Relaxed structures from a DFT study of In on Ti's site in PbTiO3 (P4mm)

They can include metastable forms and reference structures, such as a clean host or a free molecule. Learned potentials proposed many of the starting structures, and made any amorphous part.

A periodic cell (InO36Pb12Ti11, charge -1), relaxed in r2SCAN:
60
Lattice="7.6846 -3.8423 4.4826 3.8423 7.6846 -4.4826 -3.8423 7.6846 4.4826" pbc="T T T"
Pb 3.829 7.677 -4.408
O 3.827 5.738 -2.822
Ti 5.766 5.748 -2.371
O 1.929 1.929 -0.598
O 1.918 5.793 -0.616
O 5.766 5.789 -0.606
O 1.945 9.599 -0.601
Pb -0.009 3.848 0.092
Pb 7.691 3.844 0.07
Pb 3.835 3.854 0.093
Pb -0.006 7.679 0.102
Pb 3.878 7.714 0.115
Pb 7.65 7.717 0.117
Pb -0.009 11.534 0.081
Pb 3.88 11.488 0.113
O 1.917 -0.09 1.594
O -0.092 1.92 1.594
O 3.93 1.922 1.604
O 1.922 3.937 1.603
O 5.779 -0.007 1.679
O 7.686 1.907 1.652
O 9.576 3.834 1.653
O 5.787 3.854 1.675
O -0.001 5.787 1.685
O 3.861 5.78 1.692
O 7.677 5.768 1.674
O 1.919 7.693 1.677
O 5.774 7.661 1.733
O -0.005 9.6 1.677
O 3.819 9.601 1.722
O 1.911 11.512 1.675
Ti 5.776 1.927 2.118
Ti 9.606 1.927 2.113
Ti 1.93 5.778 2.135
Ti 9.589 5.766 2.117
Ti 1.912 9.606 2.144
Ti 5.768 9.605 2.076
In 1.917 1.922 2.197
Ti 5.765 5.749 2.158
O 5.734 -1.898 3.908
O 5.758 1.933 3.885
O -1.902 5.726 3.912
O 1.931 5.739 3.899
O 5.779 5.744 3.92
O 1.937 9.608 3.899
O 5.757 9.591 3.861
O 1.92 1.921 4.237
Pb 3.811 3.808 4.617
Pb -0.003 7.678 4.577
Pb 3.855 7.682 4.571
O 5.752 7.678 6.149
O 5.749 0.017 6.162
O 3.869 1.929 6.216
O 5.761 3.841 6.181
O 1.925 3.864 6.223
O 0.011 5.741 6.164
O 3.842 5.755 6.176
Ti 5.78 1.911 6.641
Ti 1.915 5.781 6.636
Ti 5.758 5.76 6.61

A periodic cell (InO36Pb12Ti11, charge +1), relaxed in r2SCAN:
60
Lattice="7.6846 -3.8423 4.4826 3.8423 7.6846 -4.4826 -3.8423 7.6846 4.4826" pbc="T T T"
Pb 3.826 7.693 -4.373
O 3.818 5.723 -2.824
Ti 5.767 5.743 -2.396
O 1.902 1.9 -0.573
O 5.79 5.78 -0.636
O 1.952 5.887 -0.627
O 1.917 9.551 -0.566
Pb 3.852 3.848 -0.076
Pb -0.058 3.822 0.121
Pb 7.674 3.847 0.053
Pb -0.023 7.648 0.111
Pb 3.793 7.639 0.065
Pb 0.024 11.54 0.127
Pb 3.931 11.491 0.121
Pb 7.623 7.72 0.171
O 3.942 1.914 1.428
O 1.921 3.943 1.426
O 3.856 5.765 1.523
O 1.955 -0.076 1.604
O -0.087 1.962 1.638
O 5.744 3.848 1.555
O 7.639 1.928 1.74
O 9.581 3.845 1.658
O 1.971 7.646 1.675
O -0.031 9.537 1.697
O 3.868 9.611 1.655
O 1.891 11.486 1.667
O 5.766 -0.011 1.751
O 7.63 5.744 1.772
O -0.01 5.785 1.768
O 5.751 7.66 1.781
Ti 9.568 1.948 2.103
In 1.964 1.963 2.124
Ti 5.709 1.986 2.107
Ti 1.978 5.705 2.087
Ti 5.701 5.69 2.123
Ti 1.949 9.572 2.098
Ti -1.905 5.713 2.239
Ti 9.558 5.745 2.155
Ti 5.744 9.566 2.203
O 2.219 5.434 3.846
O 2.007 9.568 3.846
O 5.431 2.213 3.868
O 5.416 5.409 3.877
O 5.694 -1.878 3.979
O -1.92 5.677 3.991
O 5.686 9.566 3.968
O 2.344 2.325 4.129
Pb 0.007 7.673 4.579
Pb 3.807 7.684 4.605
Pb 3.815 3.807 4.858
O 0.031 5.698 6.146
O 5.706 0.023 6.188
O 5.673 3.812 6.177
O 3.815 5.684 6.166
O 5.712 7.65 6.197
O 3.845 1.934 6.317
O 1.949 3.852 6.296
Ti 5.769 5.774 6.644
Ti 1.875 5.793 6.709

A periodic cell (InO69Pb23Ti22, charge -1), relaxed in r2SCAN:
115
Lattice="-11.5269 3.8423 0 0 -11.5269 4.4826 -3.8423 7.6846 8.9651" pbc="T T T"
Pb -11.531 3.837 0.099
O -9.604 -0.016 1.649
O -9.601 3.736 1.604
O -3.845 -1.938 1.667
O -5.752 -0.009 1.668
O -1.944 -0.018 1.679
O -11.536 1.89 1.684
O -7.669 1.891 1.677
O -3.854 1.91 1.662
Ti -9.605 -1.92 2.115
Ti -5.759 -1.921 2.125
Ti -1.922 -1.926 2.131
Ti -9.6 1.894 2.128
Ti -5.762 1.919 2.132
Ti -1.948 1.915 2.132
O -9.602 -5.759 3.876
O -5.726 -5.759 3.871
O -1.929 -5.752 3.881
O -9.601 -1.885 3.867
O -5.751 -1.91 3.881
O -1.927 -1.924 3.89
O -9.601 1.931 3.892
O -5.754 1.913 3.891
O -1.914 1.914 3.897
O -9.607 5.763 4.262
Pb -7.676 -7.687 4.584
Pb -3.84 -7.682 4.581
Pb -11.536 -3.835 4.581
Pb -7.677 -3.83 4.579
Pb -3.84 -3.83 4.576
Pb -11.533 0.015 4.579
Pb -7.672 0.012 4.576
Pb -3.831 0.002 4.58
Pb -3.841 3.844 4.581
Pb -11.493 3.879 4.609
Pb -7.716 3.875 4.608
O -11.632 -5.764 6.089
O -7.574 -5.756 6.091
O -3.826 -5.746 6.144
O -9.603 -3.734 6.086
O -9.604 0.016 6.141
O -5.732 -7.691 6.172
O -1.946 -7.673 6.17
O -5.733 -3.82 6.165
O -1.927 -3.83 6.158
O -11.536 -1.887 6.159
O -7.669 -1.885 6.164
O -3.835 -1.905 6.157
O -5.749 0.01 6.153
O -11.526 1.923 6.173
O -7.682 1.917 6.171
O -3.846 1.924 6.155
O -13.452 3.846 6.171
O -9.6 3.817 6.219
O -5.754 3.844 6.167
O -11.554 5.764 6.223
O -7.654 5.766 6.219
O -13.453 7.679 6.16
Ti -5.733 -5.755 6.618
Ti -1.915 -5.755 6.615
Ti -9.602 -1.893 6.613
Ti -5.756 -1.908 6.617
Ti -1.918 -1.915 6.616
Ti -9.604 1.914 6.632
Ti -5.764 1.924 6.612
Ti -13.463 5.764 6.632
Ti -9.603 5.766 6.569
Ti -5.747 5.763 6.629
In -9.604 -5.763 6.693
O -9.604 5.757 8.35
O -5.764 -5.758 8.382
O -13.454 -1.91 8.374
O -9.605 -1.927 8.377
O -5.752 -1.91 8.375
O -13.449 1.922 8.374
O -9.606 1.9 8.392
O -5.762 1.917 8.369
O -13.468 5.758 8.391
O -5.747 5.752 8.388
O -13.445 9.57 8.355
Pb -11.511 7.676 9.049
Pb -11.493 -3.88 9.088
Pb -7.718 -3.878 9.086
Pb -3.85 -3.838 9.065
Pb -11.531 -0.006 9.066
Pb -7.682 -0.007 9.062
Pb -3.845 0.001 9.064
Pb -11.519 3.848 9.054
Pb -7.691 3.848 9.052
Pb -3.848 3.842 9.059
Pb -7.691 7.67 9.052
O -3.836 -5.762 10.633
O -5.755 -3.844 10.649
O -11.522 -1.915 10.648
O -7.687 -1.915 10.641
O -3.843 -1.916 10.64
O -13.448 0 10.639
O -9.604 0.002 10.637
O -5.766 0.001 10.637
O -11.526 1.921 10.638
O -7.684 1.917 10.626
O -3.849 1.92 10.64
O -13.448 3.842 10.633
O -9.605 3.842 10.629
O -5.772 3.836 10.636
O -11.521 5.76 10.63
O -9.605 -3.815 10.701
Ti -13.442 -1.928 11.085
Ti -9.603 -1.909 11.112
Ti -5.77 -1.923 11.09
Ti -13.447 1.922 11.088
Ti -9.601 1.923 11.083
Ti -5.77 1.924 11.09
O -5.795 -1.925 12.841
O -9.597 -1.912 12.87

A periodic cell (InO69Pb23Ti22, charge +1), relaxed in r2SCAN:
115
Lattice="-11.5269 3.8423 0 0 -11.5269 4.4826 -3.8423 7.6846 8.9651" pbc="T T T"
Pb -11.514 3.864 0.152
O -3.828 -1.928 1.69
O -9.612 -0.005 1.657
O -5.751 0.006 1.684
O -1.933 0.005 1.725
O -11.524 1.909 1.712
O -7.674 1.89 1.716
O -3.851 1.925 1.708
O -9.584 3.766 1.67
Ti -9.606 -1.902 2.116
Ti -5.744 -1.904 2.127
Ti -1.906 -1.91 2.152
Ti -9.599 1.912 2.171
Ti -5.766 1.943 2.169
Ti -1.944 1.935 2.19
O -9.635 -5.794 3.858
O -5.673 -5.788 3.853
O -1.935 -5.764 3.882
O -5.723 -1.887 3.886
O -1.894 -1.889 3.92
O -9.636 -1.848 3.864
O -9.611 1.907 3.934
O -5.749 1.91 3.932
O -1.959 1.939 3.955
Pb -7.678 -3.834 4.423
Pb -7.687 -7.699 4.578
Pb -3.853 -7.648 4.642
Pb -3.809 -3.853 4.57
Pb -11.566 -3.829 4.59
Pb -11.516 -0.023 4.618
Pb -7.686 0.029 4.558
Pb -3.867 -0.027 4.607
Pb -11.571 3.783 4.637
Pb -3.817 3.793 4.604
Pb -7.679 3.883 4.632
O -7.571 -5.734 5.93
O -9.583 -3.727 5.928
O -5.758 -3.822 6.021
O -7.671 -1.906 6.026
O -1.96 -7.657 6.22
O -11.613 -5.726 6.172
O -3.853 -5.714 6.227
O -1.908 -3.837 6.191
O -9.584 -0.004 6.207
O -5.773 -0.02 6.235
O -11.522 1.942 6.164
O -7.679 1.939 6.178
O -3.845 1.924 6.164
O -13.429 3.838 6.165
O -9.593 3.861 6.18
O -5.764 3.861 6.177
O -11.513 5.793 6.182
O -13.468 7.685 6.157
O -5.758 -7.66 6.261
O -11.517 -1.913 6.253
O -3.859 -1.923 6.25
O -7.657 5.789 6.301
In -9.554 -5.708 6.635
Ti -5.799 -5.701 6.588
Ti -9.552 -1.958 6.577
Ti -5.822 -1.981 6.576
Ti -1.936 -1.94 6.641
Ti -9.595 1.912 6.627
Ti -5.77 1.897 6.63
Ti -13.449 5.762 6.611
Ti -1.915 -5.762 6.681
Ti -5.734 5.734 6.691
Ti -9.61 5.753 6.666
O -9.328 -2.222 8.341
O -6.081 -2.245 8.335
O -13.454 9.598 8.342
O -6.062 -5.468 8.351
O -13.447 -1.911 8.438
O -13.415 1.892 8.402
O -9.605 1.924 8.384
O -5.753 1.918 8.384
O -13.476 5.732 8.371
O -9.63 5.736 8.425
O -5.711 5.754 8.443
O -9.188 -5.342 8.647
Pb -3.874 -3.863 9.042
Pb -7.684 -0.015 9.029
Pb -11.466 -3.842 9.105
Pb -11.547 0.028 9.075
Pb -3.809 0.039 9.08
Pb -11.509 3.848 9.077
Pb -7.672 3.856 9.073
Pb -3.834 3.861 9.07
Pb -11.514 7.697 9.084
Pb -7.68 7.705 9.103
Pb -7.693 -3.855 9.305
O -3.859 -5.723 10.645
O -5.833 -3.852 10.632
O -7.687 -1.98 10.619
O -3.869 -1.967 10.622
O -13.427 -0.009 10.611
O -9.565 -0.021 10.617
O -5.787 -0.029 10.626
O -11.516 1.896 10.647
O -7.667 1.913 10.602
O -3.852 1.892 10.617
O -13.466 3.829 10.636
O -11.5 -1.936 10.651
O -9.597 3.84 10.654
O -5.758 3.838 10.671
O -11.528 5.759 10.659
O -9.564 -3.812 10.774
Ti -13.452 -1.923 11.075
Ti -5.743 -1.895 11.123
Ti -13.453 1.903 11.072
Ti -9.571 1.922 11.07
Ti -5.769 1.932 11.088
Ti -9.621 -1.886 11.16
O -9.596 -1.862 12.914
O -5.775 -1.904 12.869

A periodic cell (InO69Pb23Ti22, atomic moments summing to 0.9 μB), relaxed in r2SCAN:
115
Lattice="-11.5269 3.8423 0 0 -11.5269 4.4826 -3.8423 7.6846 8.9651" pbc="T T T"
Pb -11.528 3.842 0.1
O -9.595 3.738 1.59
O -3.841 -1.941 1.663
O -9.599 -0.011 1.656
O -5.745 -0.01 1.662
O -1.942 -0.018 1.678
O -11.53 1.893 1.691
O -7.665 1.893 1.684
O -3.847 1.906 1.663
Ti -9.6 -1.914 2.119
Ti -5.754 -1.917 2.12
Ti -1.913 -1.921 2.131
Ti -9.597 1.902 2.131
Ti -5.76 1.92 2.136
Ti -1.944 1.914 2.135
O -9.603 -5.758 3.882
O -5.722 -5.758 3.865
O -1.926 -5.754 3.884
O -9.602 -1.892 3.874
O -5.747 -1.917 3.88
O -1.93 -1.928 3.892
O -9.591 1.949 3.896
O -5.743 1.901 3.895
O -1.914 1.906 3.899
O -9.564 5.708 4.253
Pb -7.671 -7.685 4.585
Pb -3.841 -7.682 4.583
Pb -11.532 -3.837 4.584
Pb -7.673 -3.834 4.582
Pb -3.834 -3.835 4.585
Pb -11.531 0.01 4.589
Pb -7.669 0.016 4.594
Pb -3.832 -0.007 4.588
Pb -3.854 3.831 4.588
Pb -11.485 3.869 4.623
Pb -7.74 3.889 4.604
O -11.629 -5.766 6.087
O -7.576 -5.759 6.078
O -9.6 -3.736 6.082
O -9.608 0.012 6.143
O -13.441 7.676 6.138
O -5.733 -7.694 6.171
O -1.941 -7.674 6.163
O -3.829 -5.746 6.155
O -5.74 -3.821 6.162
O -1.923 -3.833 6.156
O -11.535 -1.891 6.155
O -7.665 -1.885 6.173
O -3.832 -1.908 6.161
O -5.74 0.006 6.154
O -11.522 1.922 6.179
O -7.68 1.902 6.194
O -3.84 1.927 6.16
O -13.447 3.845 6.172
O -9.597 3.813 6.235
O -5.744 3.84 6.181
O -11.545 5.76 6.215
O -7.651 5.765 6.234
Ti -5.737 -5.757 6.618
Ti -1.913 -5.765 6.619
Ti -9.599 -1.898 6.615
Ti -5.756 -1.918 6.623
Ti -1.917 -1.92 6.62
Ti -9.601 1.911 6.645
Ti -5.765 1.921 6.622
Ti -13.46 5.757 6.627
Ti -9.604 5.767 6.573
Ti -5.747 5.755 6.636
In -9.604 -5.761 6.68
O -5.782 -5.762 8.382
O -13.435 -1.924 8.38
O -9.604 -1.924 8.378
O -5.748 -1.918 8.384
O -13.452 1.912 8.38
O -9.607 1.884 8.408
O -5.754 1.908 8.381
O -13.468 5.764 8.389
O -9.607 5.77 8.354
O -5.734 5.751 8.397
O -13.445 9.56 8.35
Pb -11.513 -3.861 9.099
Pb -7.708 -3.885 9.099
Pb -3.846 -3.84 9.073
Pb -11.525 -0.006 9.075
Pb -7.674 -0.005 9.062
Pb -3.838 0.001 9.075
Pb -3.841 3.844 9.065
Pb -11.516 3.856 9.062
Pb -7.684 3.856 9.056
Pb -11.508 7.681 9.05
Pb -7.69 7.674 9.053
O -3.831 -5.769 10.636
O -5.752 -3.85 10.641
O -11.519 -1.925 10.633
O -7.684 -1.922 10.636
O -3.838 -1.924 10.641
O -13.445 -0.003 10.642
O -9.601 -0.001 10.639
O -5.761 -0.002 10.638
O -11.525 1.922 10.644
O -7.679 1.917 10.622
O -3.843 1.92 10.645
O -13.444 3.841 10.637
O -9.603 3.842 10.621
O -5.772 3.834 10.633
O -11.518 5.761 10.634
O -9.599 -3.823 10.682
Ti -13.444 -1.929 11.079
Ti -9.598 -1.91 11.1
Ti -5.766 -1.925 11.084
Ti -13.442 1.923 11.091
Ti -9.596 1.924 11.075
Ti -5.763 1.926 11.088
O -5.792 -1.927 12.837
O -9.597 -1.918 12.861

A periodic cell (InO36Pb12Ti11, charge +1), relaxed in HSE06:
60
Lattice="7.6846 -3.8423 4.4826 3.8423 7.6846 -4.4826 -3.8423 7.6846 4.4826" pbc="T T T"
Pb 3.827 7.697 -4.323
O 3.818 5.72 -2.825
Ti 5.765 5.744 -2.383
O 5.785 5.767 -0.664
O 1.941 5.865 -0.66
O 1.901 1.898 -0.626
O 1.912 9.556 -0.59
Pb 3.857 3.848 -0.048
Pb 7.67 3.852 0.098
Pb -0.029 7.64 0.13
Pb 3.797 7.633 0.113
Pb -0.052 3.823 0.153
Pb 7.63 7.714 0.216
Pb 0.027 11.546 0.153
Pb 3.935 11.501 0.153
O 3.956 1.909 1.425
O 1.921 3.955 1.428
O 3.855 5.768 1.521
O 1.958 -0.077 1.622
O 5.743 3.846 1.554
O 5.776 -0.019 1.742
O 7.641 1.93 1.728
O -0.087 1.967 1.655
O 9.584 3.845 1.668
O 1.97 7.65 1.658
O -0.037 9.53 1.683
O 3.87 9.615 1.655
O 1.889 11.487 1.654
O 7.627 5.743 1.775
O -0.017 5.791 1.761
O 5.745 7.662 1.782
Ti 9.565 1.946 2.109
In 1.977 1.973 2.137
Ti 5.712 1.984 2.121
Ti 1.976 5.708 2.099
Ti 5.691 5.679 2.142
Ti 1.946 9.574 2.093
Ti -1.905 5.706 2.238
Ti 9.555 5.742 2.173
Ti 5.739 9.562 2.219
O 5.451 2.192 3.839
O 5.404 5.397 3.848
O 2.2 5.462 3.814
O 1.996 9.569 3.801
O 5.702 -1.879 3.942
O 5.685 9.57 3.941
O -1.916 5.694 3.954
O 2.403 2.386 4.111
Pb 0.011 7.671 4.606
Pb 3.801 7.676 4.624
Pb 3.809 3.801 4.897
O 5.65 3.805 6.141
O 3.812 5.663 6.134
O 5.7 0.019 6.195
O 0.03 5.694 6.152
O 5.706 7.645 6.183
O 3.842 1.934 6.314
O 1.957 3.851 6.29
Ti 5.772 5.777 6.627
Ti 1.87 5.793 6.707

A periodic cell (InO36Pb12Ti11, net moment 1 μB), relaxed in HSE06:
60
Lattice="7.6846 -3.8423 4.4826 3.8423 7.6846 -4.4826 -3.8423 7.6846 4.4826" pbc="T T T"
Pb 3.808 7.68 -4.376
O 3.833 5.75 -2.83
Ti 5.779 5.772 -2.407
O 1.924 5.793 -0.659
O 5.85 5.877 -0.679
O 1.916 9.601 -0.651
O 1.939 1.96 -0.637
Pb -0.024 3.858 0.09
Pb 3.845 3.854 0.096
Pb 7.659 3.857 0.091
Pb -0.004 7.684 0.134
Pb 3.875 7.681 0.13
Pb -0.011 11.53 0.116
Pb 3.855 11.534 0.15
Pb 7.59 7.753 0.289
O 1.928 -0.103 1.502
O 3.962 1.927 1.519
O 5.772 -0.012 1.634
O -0.11 1.937 1.594
O 9.559 3.846 1.641
O 1.945 3.941 1.58
O 7.653 5.807 1.634
O 1.911 7.687 1.648
O 1.944 11.518 1.634
O 7.677 1.905 1.661
O 5.79 3.855 1.69
O -0.01 5.76 1.667
O 3.865 5.794 1.673
O -0.001 9.602 1.662
O 3.844 9.585 1.667
O 5.778 7.663 1.776
In 1.941 1.907 2.127
Ti 5.769 1.911 2.124
Ti 9.597 1.926 2.108
Ti 1.931 5.773 2.124
Ti 9.577 5.753 2.111
Ti 1.925 9.605 2.106
Ti 5.748 9.618 2.146
Ti 5.74 5.735 2.184
O 5.654 -1.84 3.847
O 1.938 5.733 3.845
O 1.967 9.611 3.821
O 5.678 1.873 3.851
O -1.867 5.681 3.872
O 5.758 5.721 3.906
O 5.719 9.614 3.874
O 2.152 1.685 4.177
Pb 0.027 7.686 4.537
Pb 3.843 7.688 4.598
Pb 3.834 3.818 4.657
O 5.689 0.017 6.102
O 0.016 5.725 6.072
O 5.753 7.683 6.141
O 1.915 3.844 6.195
O 5.762 3.837 6.189
O 3.833 5.749 6.19
O 3.855 1.926 6.266
Ti 5.785 1.921 6.642
Ti 1.903 5.792 6.612
Ti 5.756 5.775 6.61

A periodic cell (InO36Pb12Ti11, charge -1), relaxed in HSE06:
60
Lattice="7.6846 -3.8423 4.4826 3.8423 7.6846 -4.4826 -3.8423 7.6846 4.4826" pbc="T T T"
Pb 3.831 7.678 -4.372
O 3.829 5.737 -2.827
Ti 5.769 5.738 -2.366
O 1.92 5.789 -0.651
O 1.928 1.93 -0.636
O 5.77 5.783 -0.642
O 1.938 9.598 -0.634
Pb -0.012 3.849 0.128
Pb 7.691 3.845 0.105
Pb 3.839 3.856 0.125
Pb -0.008 7.681 0.136
Pb 3.888 7.724 0.147
Pb -0.009 11.533 0.116
Pb 3.889 11.482 0.144
Pb 7.641 7.727 0.151
O 1.919 -0.103 1.593
O -0.107 1.921 1.594
O 3.945 1.922 1.603
O 7.692 1.909 1.643
O 9.578 3.833 1.65
O 1.922 3.95 1.6
O 5.782 -0.008 1.673
O 5.788 3.852 1.671
O -0.003 5.787 1.681
O 3.86 5.78 1.687
O 7.672 5.767 1.668
O 1.917 7.697 1.669
O 5.771 7.66 1.731
O -0.008 9.6 1.671
O 3.817 9.602 1.722
O 1.912 11.509 1.666
Ti 5.786 1.925 2.127
Ti 9.609 1.926 2.117
Ti 1.93 5.788 2.138
Ti 9.578 5.768 2.124
Ti 1.91 9.607 2.146
Ti 5.767 9.605 2.091
In 1.917 1.922 2.212
Ti 5.764 5.75 2.161
O 5.754 9.59 3.831
O 5.737 -1.898 3.872
O 5.762 1.932 3.852
O -1.901 5.729 3.881
O 1.932 5.743 3.861
O 5.776 5.741 3.884
O 1.933 9.607 3.864
O 1.92 1.919 4.248
Pb 3.803 3.8 4.648
Pb 0.001 7.676 4.609
Pb 3.855 7.681 4.602
O 5.753 7.677 6.141
O 5.747 0.018 6.162
O 3.867 1.928 6.218
O 5.762 3.84 6.175
O 1.924 3.863 6.219
O 0.014 5.74 6.16
O 3.841 5.756 6.17
Ti 5.778 1.914 6.647
Ti 1.917 5.779 6.637
Ti 5.755 5.758 6.611

A periodic cell (InO36Pb12Ti11, charge +1), relaxed in DD-RSH-CAM:
60
Lattice="7.6846 -3.8423 4.4826 3.8423 7.6846 -4.4826 -3.8423 7.6846 4.4826" pbc="T T T"
Pb 3.828 7.703 -4.308
O 3.818 5.722 -2.828
Ti 5.766 5.74 -2.384
O 5.774 5.752 -0.678
O 1.947 5.859 -0.671
O 1.902 1.897 -0.643
O 1.906 9.553 -0.601
Pb 3.856 3.844 -0.032
Pb 7.668 3.852 0.113
Pb -0.03 7.638 0.142
Pb 3.796 7.63 0.133
Pb -0.047 3.814 0.17
Pb 7.633 7.701 0.24
Pb 3.932 11.507 0.174
Pb 0.029 11.551 0.163
O 3.965 1.908 1.438
O 1.918 3.962 1.441
O 3.852 5.768 1.529
O 1.958 -0.082 1.631
O 5.742 3.846 1.561
O 1.97 7.653 1.649
O 1.888 11.487 1.643
O 5.779 -0.022 1.738
O 7.647 1.933 1.72
O -0.093 1.966 1.664
O 9.587 3.842 1.674
O -0.041 9.53 1.679
O 3.871 9.617 1.66
O 7.623 5.74 1.768
O -0.024 5.79 1.758
O 5.746 7.662 1.783
Ti 9.567 1.942 2.11
In 1.981 1.976 2.146
Ti 5.721 1.981 2.124
Ti 1.971 5.713 2.102
Ti 5.686 5.676 2.145
Ti 1.944 9.576 2.085
Ti -1.911 5.706 2.232
Ti 9.55 5.738 2.174
Ti 5.737 9.561 2.223
O 5.468 2.183 3.829
O 5.401 5.393 3.836
O 2.186 5.479 3.804
O 1.987 9.573 3.781
O 5.711 -1.883 3.92
O -1.923 5.698 3.937
O 5.691 9.575 3.932
O 2.437 2.424 4.108
Pb 0.006 7.679 4.623
Pb 3.8 7.681 4.637
Pb 3.813 3.804 4.904
O 5.641 3.803 6.127
O 3.813 5.654 6.118
O 5.697 0.017 6.201
O 0.03 5.695 6.157
O 5.706 7.643 6.181
O 3.839 1.936 6.303
O 1.961 3.848 6.279
Ti 5.772 5.777 6.621
Ti 1.873 5.789 6.697

A periodic cell (InO36Pb12Ti11, net moment 1 μB), relaxed in DD-RSH-CAM:
60
Lattice="7.6846 -3.8423 4.4826 3.8423 7.6846 -4.4826 -3.8423 7.6846 4.4826" pbc="T T T"
Pb 3.805 7.672 -4.372
O 3.826 5.748 -2.837
Ti 5.768 5.764 -2.408
O 1.923 5.796 -0.672
O 5.815 5.838 -0.696
O 1.904 9.604 -0.667
O 1.943 1.955 -0.633
Pb -0.031 3.864 0.105
Pb 3.848 3.853 0.113
Pb 7.662 3.856 0.102
Pb -0.005 7.688 0.145
Pb -0.017 11.522 0.124
Pb 3.854 7.668 0.157
Pb 3.842 11.546 0.171
Pb 7.604 7.742 0.278
O 1.926 -0.107 1.52
O 3.965 1.927 1.536
O 5.775 -0.017 1.648
O -0.113 1.935 1.596
O 9.56 3.844 1.642
O 1.943 3.946 1.589
O 7.654 5.806 1.628
O 1.913 7.687 1.647
O 1.941 11.514 1.624
O 7.679 1.904 1.656
O 5.793 3.863 1.686
O -0.012 5.762 1.672
O 3.864 5.794 1.676
O -0.001 9.606 1.669
O 3.844 9.589 1.665
O 5.773 7.667 1.767
In 1.938 1.91 2.088
Ti 5.776 1.918 2.121
Ti 9.593 1.926 2.107
Ti 1.927 5.773 2.126
Ti 9.577 5.755 2.106
Ti 1.927 9.603 2.105
Ti 5.75 9.615 2.145
Ti 5.745 5.744 2.179
O 5.674 -1.86 3.835
O 5.714 1.895 3.836
O 1.929 5.743 3.836
O 1.963 9.61 3.806
O -1.865 5.678 3.858
O 5.764 5.722 3.89
O 5.724 9.614 3.863
O 2.127 1.712 4.147
Pb 0.034 7.68 4.56
Pb 3.846 7.69 4.612
Pb 3.855 3.841 4.684
O 5.698 0.021 6.1
O 0.017 5.721 6.085
O 5.753 7.678 6.149
O 1.918 3.84 6.186
O 5.763 3.84 6.189
O 3.842 5.749 6.188
O 3.854 1.929 6.259
Ti 5.778 1.922 6.64
Ti 1.911 5.782 6.616
Ti 5.761 5.774 6.623

A periodic cell (InO36Pb12Ti11, charge -1), relaxed in DD-RSH-CAM:
60
Lattice="7.6846 -3.8423 4.4826 3.8423 7.6846 -4.4826 -3.8423 7.6846 4.4826" pbc="T T T"
Pb 3.832 7.679 -4.353
O 3.828 5.737 -2.828
Ti 5.769 5.735 -2.368
O 1.919 5.787 -0.667
O 5.77 5.779 -0.657
O 1.927 1.929 -0.649
O 1.935 9.598 -0.649
Pb -0.012 3.848 0.146
Pb 7.691 3.845 0.118
Pb 3.838 3.855 0.145
Pb -0.009 11.533 0.129
Pb -0.009 7.68 0.15
Pb 3.888 7.724 0.161
Pb 7.641 7.727 0.165
Pb 3.89 11.483 0.158
O 1.92 -0.108 1.599
O -0.111 1.921 1.6
O 3.95 1.922 1.609
O 7.693 1.909 1.641
O 1.923 3.955 1.607
O 5.783 -0.009 1.675
O 9.578 3.833 1.65
O 5.789 3.852 1.674
O -0.004 5.788 1.683
O 3.86 5.781 1.688
O 7.671 5.767 1.667
O 1.917 7.699 1.669
O 5.772 7.659 1.725
O -0.008 9.601 1.672
O 3.815 9.602 1.717
O 1.913 11.508 1.665
Ti 5.789 1.924 2.126
Ti 9.608 1.925 2.113
Ti 1.929 5.791 2.136
Ti 9.576 5.768 2.122
Ti 1.91 9.607 2.143
Ti 5.767 9.605 2.08
In 1.917 1.922 2.22
Ti 5.764 5.75 2.158
O 5.765 1.932 3.838
O 1.932 5.746 3.848
O 1.932 9.607 3.849
O 5.755 9.591 3.808
O 5.74 -1.9 3.858
O -1.903 5.732 3.867
O 5.777 5.743 3.868
O 1.919 1.919 4.252
Pb 0 7.677 4.628
Pb 3.854 7.68 4.616
Pb 3.803 3.801 4.662
O 5.753 7.677 6.139
O 5.747 0.019 6.164
O 3.869 1.929 6.212
O 5.762 3.841 6.174
O 1.924 3.865 6.212
O 0.015 5.741 6.161
O 3.842 5.756 6.17
Ti 5.777 1.915 6.645
Ti 1.918 5.778 6.635
Ti 5.755 5.758 6.61

A periodic cell (InO36Pb12Ti11, atomic moments summing to 0.9 μB), relaxed in r2SCAN:
60
Lattice="7.6846 -3.8423 4.4826 3.8423 7.6846 -4.4826 -3.8423 7.6846 4.4826" pbc="T T T"
Pb 3.807 7.677 -4.42
O 3.832 5.751 -2.832
Ti 5.774 5.774 -2.415
O 1.939 1.96 -0.606
O 1.923 5.794 -0.625
O 5.837 5.876 -0.646
O 1.909 9.599 -0.61
Pb 3.839 3.849 0.063
Pb -0.025 3.856 0.06
Pb 7.665 3.855 0.058
Pb -0.003 7.685 0.1
Pb 3.871 7.683 0.1
Pb -0.013 11.528 0.075
Pb 3.839 11.545 0.11
Pb 7.606 7.735 0.239
O 1.923 -0.094 1.505
O 3.954 1.927 1.526
O 5.773 -0.013 1.643
O -0.106 1.934 1.598
O 9.561 3.845 1.646
O 1.947 3.943 1.587
O 7.654 5.787 1.647
O 1.937 11.519 1.639
O 7.679 1.902 1.667
O 5.789 3.855 1.691
O -0.005 5.761 1.669
O 3.864 5.794 1.674
O 1.91 7.691 1.651
O 0 9.605 1.665
O 3.842 9.589 1.665
O 5.78 7.661 1.778
In 1.934 1.916 2.132
Ti 5.77 1.911 2.116
Ti 9.596 1.926 2.103
Ti 1.931 5.778 2.125
Ti 9.579 5.75 2.113
Ti 1.922 9.607 2.104
Ti 5.75 9.616 2.129
Ti 5.741 5.735 2.184
O 5.671 -1.857 3.884
O 5.68 1.877 3.885
O -1.866 5.682 3.905
O 1.939 5.739 3.884
O 5.758 5.72 3.944
O 1.966 9.611 3.856
O 5.723 9.614 3.902
O 2.126 1.709 4.175
Pb 0.029 7.686 4.506
Pb 3.839 3.82 4.628
Pb 3.846 7.692 4.563
O 5.71 0.014 6.117
O 0.015 5.729 6.085
O 5.753 7.683 6.147
O 1.911 3.843 6.19
O 5.764 3.834 6.192
O 3.835 5.75 6.192
O 3.86 1.923 6.265
Ti 5.788 1.92 6.635
Ti 1.907 5.789 6.611
Ti 5.756 5.772 6.6
